Relaxed structures from a DFT study of interstitial O in ZnTe (F-43m)

They can include metastable forms and reference structures, such as a clean host or a free molecule. Learned potentials proposed many of the starting structures, and made any amorphous part.

A periodic cell (OTe64Zn64), relaxed in r2SCAN+rVV10:
129
Lattice="-12.1628 0 12.1628 0 12.1628 12.1628 -12.1628 12.1628 0" pbc="T T T"
Zn -9.098 6.107 3.031
Zn -12.161 9.12 3.049
Zn -0.022 3.051 3.052
Zn -3.096 6.099 3.069
Zn -9.143 12.161 3.054
Te -7.583 7.744 4.397
Te -4.591 4.546 4.571
Te -10.641 10.623 4.578
Te -13.693 13.676 4.569
Zn -5.965 6.327 5.877
Zn -3.035 3.049 6.08
Zn -12.149 6.071 6.1
Zn -15.196 9.115 6.085
Zn -9.078 9.087 6.072
Zn -12.162 12.155 6.077
Zn -9.129 15.209 6.081
O -7.421 5.896 6.98
Te -10.6 7.559 7.609
Te -4.484 7.66 7.577
Te -13.668 10.624 7.604
Te -7.596 10.64 7.588
Te -16.708 13.67 7.594
Te -10.641 13.677 7.597
Te -13.674 16.724 7.592
Te -7.928 4.311 7.908
Zn -15.213 6.087 9.128
Zn -3.02 6.104 9.092
Zn -18.25 9.131 9.12
Zn -12.133 9.089 9.101
Zn -6.089 9.09 9.077
Zn -15.182 12.152 9.117
Zn -9.118 12.157 9.114
Zn -3.081 12.152 9.13
Zn -12.155 15.206 9.113
Zn -6.088 15.207 9.123
Zn -9.13 18.249 9.117
Zn -18.153 15.192 9.153
Zn -9.314 6.045 9.329
Te -13.689 7.612 10.638
Te -7.605 7.562 10.621
Te -10.63 10.624 10.632
Te -4.593 10.613 10.641
Te -16.73 10.658 10.633
Te -19.794 13.715 10.62
Te -13.668 13.678 10.635
Te -7.603 13.678 10.639
Te -16.69 16.75 10.642
Te -10.644 16.724 10.64
Te -13.684 19.771 10.64
Te -10.805 4.513 10.785
Zn -15.202 9.142 12.149
Zn -9.113 9.095 12.144
Zn -18.244 12.217 12.12
Zn -18.251 6.104 12.16
Zn -3.052 9.12 12.159
Zn -6.094 12.148 12.159
Zn -12.142 12.16 12.151
Zn -0.028 12.163 12.175
Zn -21.317 15.196 12.197
Zn -15.174 15.212 12.155
Zn -9.121 15.205 12.154
Zn -3.076 15.208 12.183
Zn -18.25 18.238 12.167
Zn -12.161 18.259 12.154
Zn -9.133 21.295 12.16
Zn -12.272 6.109 12.255
Te -19.788 10.723 13.614
Te -13.752 4.558 13.738
Te -16.724 7.628 13.666
Te -10.653 7.606 13.684
Te -7.61 10.621 13.679
Te -13.68 10.659 13.671
Te -22.836 13.672 13.707
Te -16.723 13.709 13.662
Te -10.633 13.682 13.68
Te -4.587 13.668 13.694
Te -19.778 16.723 13.683
Te -13.665 16.73 13.683
Te -7.605 16.73 13.67
Te -16.724 19.751 13.686
Te -10.646 19.769 13.68
Te -13.698 22.791 13.695
Zn -18.23 9.251 15.088
Zn -9.136 6.087 15.204
Zn -12.169 9.136 15.195
Zn -6.083 9.117 15.202
Zn -9.124 12.15 15.194
Zn -15.196 12.198 15.182
Zn -3.051 12.162 15.208
Zn -18.248 15.211 15.2
Zn -12.13 15.229 15.207
Zn -6.108 15.206 15.192
Zn -15.195 18.241 15.207
Te -13.696 7.619 16.709
Te -10.652 10.647 16.724
Te -16.712 10.68 16.696
Te -19.775 13.69 16.716
Te -13.675 13.707 16.71
Te -7.607 13.666 16.724
Te -22.816 16.73 16.727
Te -16.727 16.725 16.724
Te -10.604 16.738 16.735
Te -13.672 19.748 16.736
Te -19.772 19.766 16.722
Te -16.724 22.792 16.732
Zn -12.177 6.102 18.232
Zn -9.132 9.125 18.239
Zn -15.175 9.182 18.225
Zn -18.248 12.172 18.229
Zn -12.198 12.155 18.226
Zn -9.202 15.103 18.228
Zn -15.209 15.205 18.241
Zn -18.251 18.25 18.242
Zn -18.247 24.315 18.245
Te -13.688 10.666 19.773
Te -10.714 13.644 19.791
Te -16.734 13.684 19.76
Te -19.769 16.726 19.764
Te -13.697 16.724 19.768
Te -22.816 19.769 19.761
Te -16.731 19.766 19.766
Te -19.778 22.808 19.765
Zn -12.174 9.132 21.279
Zn -9.144 12.154 21.287
Zn -12.231 15.186 21.308
Te -13.736 13.664 22.828
Te -16.736 16.73 22.81
Te -19.777 19.775 22.8
Te -22.826 22.81 22.812

A periodic cell (OTe27Zn27), relaxed in HSE06:
55
Lattice="9.1221 0 -9.1221 0 9.1221 -9.1221 9.1221 9.1221 0" pbc="T T T"
Te 16.867 16.646 -16.864
Te 10.681 10.67 -16.711
Te 13.685 13.668 -16.711
Zn 15.376 18.208 -15.371
Zn 9.162 12.211 -15.187
Zn 12.187 15.237 -15.188
Te 13.868 16.73 -13.868
Te 10.652 7.575 -13.692
Te 7.64 10.618 -13.738
Te 13.67 10.643 -13.672
Te 10.652 13.726 -13.658
Te 16.712 13.665 -13.678
Zn 9.132 9.118 -12.18
Zn 6.054 12.065 -12.209
Zn 12.154 12.183 -12.153
Zn 15.188 15.236 -12.183
O 11.788 16.664 -11.739
Te 7.611 7.591 -10.659
Te 13.694 7.576 -10.653
Te 10.652 10.619 -10.652
Te 16.711 10.668 -10.68
Te 13.651 13.73 -10.652
Te 10.648 4.557 -10.647
Te 4.556 10.611 -10.628
Te 7.516 13.527 -10.622
Te 10.41 16.399 -10.413
Zn 9.171 0.138 -9.167
Zn 15.183 12.211 -9.167
Zn 9.126 6.089 -9.127
Zn 6.067 9.077 -9.133
Zn 12.183 9.118 -9.13
Zn 9.102 12.081 -9.104
Zn 6.069 15.158 -9.14
Zn 12.133 15.053 -8.949
Te 7.611 4.55 -7.618
Te 4.538 7.563 -7.594
Te 10.659 7.59 -7.614
Te 7.575 10.568 -7.58
Te 13.739 10.616 -7.639
Te 10.617 13.517 -7.508
Zn 6.083 6.056 -6.091
Zn 3.05 9.114 -6.073
Zn 9.131 9.075 -6.072
Zn 6.085 12.145 -6.08
Zn 9.143 15.155 -6.063
Zn 12.208 12.052 -6.046
Te 4.567 4.515 -4.571
Te 7.586 7.563 -4.548
Te 10.625 10.597 -4.55
Zn 3.264 0.084 -3.256
Zn 0.019 3.057 -3.057
Zn 3.056 6.063 -3.053
Zn 8.956 5.938 -3.024
Zn 6.077 9.115 -3.049
Zn 3.063 3.061 -0.014

A periodic cell (OTe27Zn27, charge -2), relaxed in HSE06:
55
Lattice="9.1221 0 -9.1221 0 9.1221 -9.1221 9.1221 9.1221 0" pbc="T T T"
Te 13.682 13.696 -16.894
Te 10.629 10.652 -16.712
Te 16.714 16.737 -16.711
Zn 12.134 9.098 -15.202
Zn 12.507 14.896 -14.851
Zn 14.847 12.555 -14.84
Te 13.678 10.497 -13.675
Te 10.464 13.692 -13.668
O 13.694 13.74 -13.678
Te 16.901 13.694 -13.68
Te 13.674 16.935 -13.673
Te 10.618 7.63 -13.648
Te 7.611 10.636 -13.641
Zn 12.535 12.568 -12.524
Zn 14.865 14.901 -12.49
Zn 12.149 6.101 -12.144
Zn 15.208 9.097 -12.13
Zn 6.073 12.175 -12.138
Zn 9.093 9.117 -11.995
Te 7.48 7.496 -10.729
Te 10.692 10.702 -10.696
Te 10.616 4.593 -10.612
Te 13.65 7.631 -10.616
Te 4.571 10.635 -10.603
Te 16.715 10.652 -10.628
Te 7.613 13.664 -10.606
Te 10.634 16.731 -10.634
Te 13.67 13.691 -10.452
Zn 9.116 0.01 -9.113
Zn 6.085 3.033 -9.054
Zn 3.006 6.107 -9.054
Zn 9.101 6.243 -9.103
Zn 6.206 9.114 -9.115
Zn 11.994 9.12 -9.095
Zn 9.104 12.012 -9.106
Te 7.597 4.586 -7.595
Te 4.559 7.619 -7.596
Te 13.639 10.632 -7.614
Te 10.604 13.66 -7.617
Te 10.718 7.503 -7.487
Te 7.516 10.699 -7.517
Zn 9.113 9.117 -6.204
Zn 6.092 0.091 -6.091
Zn 9.061 3.037 -6.08
Zn 0.056 6.119 -6.093
Zn 6.062 6.094 -6.061
Zn 12.138 12.172 -6.074
Te 7.596 7.618 -4.56
Te 10.602 10.631 -4.572
Te 4.54 4.558 -4.544
Zn 3.012 0.085 -3.01
Zn 0.043 3.042 -3.008
Zn 9.059 6.106 -3.006
Zn 3.012 3.042 -0.034
Zn 6.097 6.121 -0.048

A periodic cell (OTe27Zn27, charge -1, net moment 1 μB), relaxed in HSE06:
55
Lattice="9.1221 0 -9.1221 0 9.1221 -9.1221 9.1221 9.1221 0" pbc="T T T"
Te 13.674 13.688 -16.861
Te 10.631 10.643 -16.712
Te 16.704 16.744 -16.712
Zn 14.888 12.431 -14.897
Zn 12.514 14.919 -14.855
Te 13.671 10.448 -13.673
Te 10.516 13.693 -13.667
O 13.703 13.669 -13.653
Te 16.836 13.696 -13.669
Te 13.673 16.931 -13.668
Te 10.603 7.607 -13.644
Te 7.622 10.653 -13.644
Zn 12.484 12.444 -12.447
Zn 14.899 14.978 -12.424
Zn 9.143 3.038 -12.124
Zn 12.146 6.088 -12.146
Zn 9.102 9.133 -12.03
Te 7.492 7.528 -10.719
Te 10.699 10.727 -10.696
Te 10.598 4.603 -10.61
Te 13.637 7.612 -10.608
Te 4.572 10.65 -10.608
Te 16.7 10.649 -10.633
Te 7.608 13.675 -10.621
Te 10.633 16.744 -10.632
Te 13.674 13.7 -10.477
Zn 12.118 3.041 -9.157
Zn 9.105 0.019 -9.113
Zn 6.097 3.044 -9.054
Zn 2.991 6.119 -9.061
Zn 9.116 6.263 -9.101
Zn 6.175 9.132 -9.113
Zn 12.026 9.129 -9.095
Zn 9.107 12.08 -9.111
Te 7.62 4.604 -7.606
Te 4.573 7.606 -7.604
Te 13.64 10.646 -7.613
Te 10.607 13.673 -7.6
Te 10.732 7.523 -7.485
Te 7.517 10.725 -7.52
Zn 9.117 9.123 -6.19
Zn 6.093 0.102 -6.088
Zn 9.082 3.043 -6.09
Zn 3.022 3.056 -6.067
Zn 0.02 6.12 -6.1
Zn 6.073 6.085 -6.065
Zn 2.994 9.06 -6.096
Te 7.612 7.609 -4.574
Te 10.594 10.646 -4.578
Te 4.543 4.565 -4.548
Zn 3.002 0.099 -3.01
Zn 6.072 3.059 -3.026
Zn 9.082 6.117 -3.002
Zn 6.097 9.057 -2.997
Zn 6.1 6.117 -0.035

A periodic cell (OTe27Zn27), relaxed in DD-RSH-CAM:
55
Lattice="9.1221 0 -9.1221 0 9.1221 -9.1221 9.1221 9.1221 0" pbc="T T T"
Te 16.897 16.653 -16.894
Te 10.681 10.682 -16.7
Te 13.688 13.679 -16.707
Zn 15.403 18.212 -15.399
Zn 9.161 12.22 -15.18
Zn 12.189 15.242 -15.175
Te 13.886 16.747 -13.886
Te 10.65 7.572 -13.695
Te 7.64 10.619 -13.739
Te 13.672 10.641 -13.672
Te 16.707 13.675 -13.681
Te 10.65 13.738 -13.647
Zn 9.133 9.115 -12.182
Zn 6.044 12.052 -12.209
Zn 12.152 12.181 -12.151
Zn 15.175 15.244 -12.187
O 11.774 16.654 -11.728
Te 10.651 4.556 -10.65
Te 7.61 7.591 -10.66
Te 13.697 7.572 -10.651
Te 16.699 10.68 -10.68
Te 13.642 13.741 -10.651
Te 4.542 10.603 -10.624
Te 10.65 10.618 -10.649
Te 7.506 13.513 -10.621
Te 10.429 16.402 -10.43
Zn 9.198 0.162 -9.194
Zn 15.176 12.219 -9.163
Zn 9.128 6.087 -9.129
Zn 6.065 9.072 -9.134
Zn 12.185 9.114 -9.131
Zn 9.1 12.078 -9.102
Zn 6.078 15.161 -9.138
Zn 12.127 15.049 -8.94
Te 7.611 4.554 -7.616
Te 4.54 7.56 -7.591
Te 10.66 7.589 -7.612
Te 7.574 10.563 -7.579
Te 13.74 10.615 -7.639
Te 10.617 13.503 -7.497
Zn 6.078 6.051 -6.086
Zn 3.049 9.111 -6.073
Zn 9.13 9.071 -6.071
Zn 6.088 12.144 -6.083
Zn 9.14 15.156 -6.072
Zn 12.209 12.04 -6.035
Te 4.561 4.511 -4.565
Te 7.584 7.559 -4.551
Te 10.622 10.589 -4.536
Zn 3.258 0.057 -3.25
Zn 0.013 3.064 -3.061
Zn 3.057 6.062 -3.055
Zn 8.946 5.935 -3.017
Zn 6.076 9.111 -3.049
Zn 3.066 3.067 -0.008

A periodic cell (OTe27Zn27, charge -2), relaxed in DD-RSH-CAM:
55
Lattice="9.1221 0 -9.1221 0 9.1221 -9.1221 9.1221 9.1221 0" pbc="T T T"
Te 13.679 13.697 -16.905
Te 10.629 10.655 -16.711
Te 16.713 16.738 -16.709
Zn 12.13 9.095 -15.207
Zn 14.835 12.563 -14.828
Zn 12.516 14.881 -14.838
Te 13.677 10.482 -13.674
Te 10.45 13.694 -13.668
O 13.688 13.733 -13.675
Te 16.91 13.696 -13.676
Te 13.673 16.944 -13.671
Te 10.617 7.632 -13.645
Te 7.615 10.633 -13.636
Zn 12.54 12.572 -12.529
Zn 14.848 14.885 -12.502
Zn 12.151 6.099 -12.146
Zn 6.075 12.173 -12.138
Zn 9.098 9.118 -11.989
Te 7.466 7.482 -10.748
Te 10.715 10.728 -10.719
Te 10.614 4.599 -10.61
Te 13.647 7.632 -10.614
Te 4.577 10.631 -10.6
Te 16.715 10.655 -10.628
Te 7.616 13.661 -10.603
Te 10.632 16.734 -10.632
Te 13.671 13.693 -10.439
Zn 9.113 0.012 -9.11
Zn 6.089 3.031 -9.051
Zn 3.001 6.113 -9.051
Zn 9.102 6.251 -9.104
Zn 6.218 9.113 -9.113
Zn 11.987 9.12 -9.1
Zn 9.107 12.006 -9.109
Te 7.601 4.593 -7.598
Te 4.565 7.623 -7.598
Te 13.635 10.628 -7.618
Te 10.601 13.658 -7.619
Te 10.739 7.488 -7.471
Te 7.499 10.723 -7.499
Zn 9.11 9.114 -6.216
Zn 6.095 0.09 -6.093
Zn 9.059 3.034 -6.084
Zn 0.055 6.121 -6.096
Zn 6.062 6.093 -6.061
Zn 12.138 12.17 -6.077
Te 7.598 7.622 -4.564
Te 10.6 10.627 -4.579
Te 4.541 4.555 -4.545
Zn 3.006 0.086 -3.004
Zn 0.047 3.036 -3.005
Zn 9.056 6.113 -3.001
Zn 6.09 9.094 -3.004
Zn 3.009 3.037 -0.038
Zn 6.1 6.123 -0.048

A periodic cell (OTe27Zn27, charge -1, net moment 1 μB), relaxed in DD-RSH-CAM:
55
Lattice="9.1221 0 -9.1221 0 9.1221 -9.1221 9.1221 9.1221 0" pbc="T T T"
Te 13.675 13.679 -16.938
Te 10.646 10.642 -16.723
Te 16.678 16.748 -16.726
Zn 9.182 12.195 -15.178
Zn 18.167 15.22 -15.195
Zn 14.845 12.326 -15.038
Zn 12.584 15.007 -14.965
Te 10.561 7.583 -13.655
Te 13.67 10.435 -13.673
O 13.697 13.736 -13.656
Te 16.644 13.694 -13.688
Te 13.672 16.994 -13.663
Te 7.672 10.686 -13.643
Te 10.699 13.693 -13.648
Zn 12.521 12.341 -12.31
Zn 14.795 15.033 -12.338
Zn 12.136 6.084 -12.164
Zn 18.163 12.193 -12.158
Zn 9.173 15.216 -12.143
Zn 9.105 9.125 -12.019
Te 10.552 4.6 -10.66
Te 7.478 7.525 -10.719
Te 10.713 10.705 -10.685
Te 7.656 13.674 -10.651
Te 13.644 7.609 -10.639
Te 16.69 10.642 -10.618
Te 4.569 10.661 -10.623
Te 10.658 16.747 -10.611
Te 13.667 13.685 -10.392
Zn 9.107 0.011 -9.108
Zn 9.112 6.249 -9.103
Zn 6.157 9.129 -9.121
Zn 12.059 9.123 -9.095
Zn 9.112 12.058 -9.111
Zn 6.136 3.046 -9.001
Zn 2.974 6.11 -9.001
Te 7.666 4.599 -7.555
Te 4.574 7.612 -7.58
Te 13.649 10.655 -7.595
Te 10.557 13.673 -7.566
Te 10.746 7.521 -7.493
Te 7.514 10.701 -7.534
Zn 9.123 9.119 -6.195
Zn 6.134 0.136 -6.078
Zn 3.011 3.06 -6.067
Zn 6.084 6.087 -6.052
Zn 2.965 9.045 -6.086
Te 4.547 4.56 -4.551
Te 7.657 7.583 -4.562
Te 10.547 10.685 -4.574
Zn 2.959 0.137 -3.009
Zn 6.087 3.063 -3.032
Zn 6.13 9.044 -3.01
Zn 2.959 3.048 -0.088
Zn 6.119 6.109 -0.086
